Relaxed structures: Mo3SnS7Te

In Mo3SnS7Te, one Mo atom in 9 (site 1 of 3) was replaced by Sc, V or Cr. All runs used one cell of 36 atoms, in which the atoms and the lattice relaxed.

Sc substituting for Mo (site 1 of 3) in Mo3SnS7Te (P3m1), 1 in 9, relaxed in r2SCAN+rVV10:
{"group": "P31m", "cell": {"a": 5.826, "c": 24.819}, "sites": [["Mo", "1a", 0, 0, 0.3612], ["Mo", "2b", "1/3", "2/3", 0.3612], ["Mo", "2b", "1/3", "2/3", 0.8785], ["Mo", "3c", 0, 0.3334, 0.121], ["S", "1a", 0, 0, 0.0603], ["S", "1a", 0, 0, 0.1811], ["S", "1a", 0, 0, 0.5677], ["S", "1a", 0, 0, 0.6993], ["S", "2b", "1/3", "2/3", 0.0605], ["S", "2b", "1/3", "2/3", 0.1812], ["S", "2b", "1/3", "2/3", 0.5674], ["S", "2b", "1/3", "2/3", 0.699], ["S", "3c", 0, 0.3334, 0.3028], ["S", "3c", 0, 0.3587, 0.8174], ["S", "3c", 0, 0.3599, 0.9394], ["Sc", "1a", 0, 0, 0.8786], ["Sn", "3c", 0, 0.3335, 0.6339], ["Te", "3c", 0, 0.3333, 0.4375]]}

Sc substituting for Mo (site 1 of 3) in Mo3SnS7Te (P3m1), 1 in 9, relaxed in rVV10:
{"group": "P31m", "cell": {"a": 5.916, "c": 24.751}, "sites": [["Mo", "1a", 0, 0, 0.3612], ["Mo", "2b", "1/3", "2/3", 0.3612], ["Mo", "2b", "1/3", "2/3", 0.878], ["Mo", "3c", 0, 0.3334, 0.1208], ["S", "1a", 0, 0, 0.0592], ["S", "1a", 0, 0, 0.1818], ["S", "1a", 0, 0, 0.5663], ["S", "1a", 0, 0, 0.7012], ["S", "2b", "1/3", "2/3", 0.0594], ["S", "2b", "1/3", "2/3", 0.1819], ["S", "2b", "1/3", "2/3", 0.5659], ["S", "2b", "1/3", "2/3", 0.7007], ["S", "3c", 0, 0.3334, 0.3022], ["S", "3c", 0, 0.3573, 0.8163], ["S", "3c", 0, 0.3587, 0.9398], ["Sc", "1a", 0, 0, 0.8782], ["Sn", "3c", 0, 0.3335, 0.6341], ["Te", "3c", 0, 0.3333, 0.4393]]}

V substituting for Mo (site 1 of 3) in Mo3SnS7Te (P3m1), 1 in 9, relaxed in r2SCAN+rVV10:
{"group": "P31m", "cell": {"a": 5.762, "c": 24.83}, "sites": [["Mo", "1a", 0, 0, 0.3614], ["Mo", "2b", "1/3", "2/3", 0.3614], ["Mo", "2b", "1/3", "2/3", 0.8776], ["Mo", "3c", 0, 0.3334, 0.1202], ["S", "1a", 0, 0, 0.0594], ["S", "1a", 0, 0, 0.1809], ["S", "1a", 0, 0, 0.5686], ["S", "1a", 0, 0, 0.7006], ["S", "2b", "1/3", "2/3", 0.0593], ["S", "2b", "1/3", "2/3", 0.1809], ["S", "2b", "1/3", "2/3", 0.5687], ["S", "2b", "1/3", "2/3", 0.7007], ["S", "3c", 0, 0.3273, 0.8185], ["S", "3c", 0, 0.3273, 0.9368], ["S", "3c", 0, 0.3333, 0.3024], ["Sn", "3c", 0, 0.3333, 0.6352], ["Te", "3c", 0, 0.3333, 0.4383], ["V", "1a", 0, 0, 0.8776]]}

V substituting for Mo (site 1 of 3) in Mo3SnS7Te (P3m1), 1 in 9, relaxed in rVV10:
{"group": "P31m", "cell": {"a": 5.854, "c": 24.773}, "sites": [["Mo", "1a", 0, 0, 0.3616], ["Mo", "2b", "1/3", "2/3", 0.3616], ["Mo", "2b", "1/3", "2/3", 0.8773], ["Mo", "3c", 0, 0.3334, 0.1204], ["S", "1a", 0, 0, 0.0587], ["S", "1a", 0, 0, 0.1819], ["S", "1a", 0, 0, 0.5667], ["S", "1a", 0, 0, 0.7017], ["S", "2b", "1/3", "2/3", 0.0586], ["S", "2b", "1/3", "2/3", 0.1819], ["S", "2b", "1/3", "2/3", 0.5667], ["S", "2b", "1/3", "2/3", 0.7017], ["S", "3c", 0, 0.3273, 0.8174], ["S", "3c", 0, 0.3273, 0.9373], ["S", "3c", 0, 0.3333, 0.3021], ["Sn", "3c", 0, 0.3334, 0.6347], ["Te", "3c", 0, 0.3333, 0.4401], ["V", "1a", 0, 0, 0.8773]]}

Cr substituting for Mo (site 1 of 3) in Mo3SnS7Te (P3m1), 1 in 9, spin-polarized, relaxed in r2SCAN+rVV10:
{"group": "P31m", "cell": {"a": 5.761, "c": 25.019}, "sites": [["Cr", "1a", 0, 0, 0.8786], ["Mo", "1a", 0, 0, 0.3612], ["Mo", "2b", "1/3", "2/3", 0.3612], ["Mo", "2b", "1/3", "2/3", 0.8787], ["Mo", "3c", 0, 0.3334, 0.121], ["S", "1a", 0, 0, 0.0607], ["S", "1a", 0, 0, 0.1813], ["S", "1a", 0, 0, 0.5675], ["S", "1a", 0, 0, 0.6987], ["S", "2b", "1/3", "2/3", 0.0606], ["S", "2b", "1/3", "2/3", 0.1813], ["S", "2b", "1/3", "2/3", 0.5676], ["S", "2b", "1/3", "2/3", 0.6988], ["S", "3c", 0, 0.3259, 0.9375], ["S", "3c", 0, 0.326, 0.8199], ["S", "3c", 0, 0.3333, 0.3025], ["Sn", "3c", 0, 0.3333, 0.6335], ["Te", "3c", 0, 0.3333, 0.4374]]}

Cr substituting for Mo (site 1 of 3) in Mo3SnS7Te (P3m1), 1 in 9, spin-polarized, relaxed in rVV10:
{"group": "P31m", "cell": {"a": 5.838, "c": 24.934}, "sites": [["Cr", "1a", 0, 0, 0.8784], ["Mo", "1a", 0, 0, 0.3611], ["Mo", "2b", "1/3", "2/3", 0.3611], ["Mo", "2b", "1/3", "2/3", 0.8784], ["Mo", "3c", 0, 0.3335, 0.1207], ["S", "1a", 0, 0, 0.0595], ["S", "1a", 0, 0, 0.182], ["S", "1a", 0, 0, 0.5662], ["S", "1a", 0, 0, 0.7006], ["S", "2b", "1/3", "2/3", 0.0593], ["S", "2b", "1/3", "2/3", 0.182], ["S", "2b", "1/3", "2/3", 0.5663], ["S", "2b", "1/3", "2/3", 0.7008], ["S", "3c", 0, 0.3232, 0.938], ["S", "3c", 0, 0.3233, 0.8188], ["S", "3c", 0, 0.3333, 0.3016], ["Sn", "3c", 0, 0.3333, 0.6339], ["Te", "3c", 0, 0.3333, 0.4391]]}
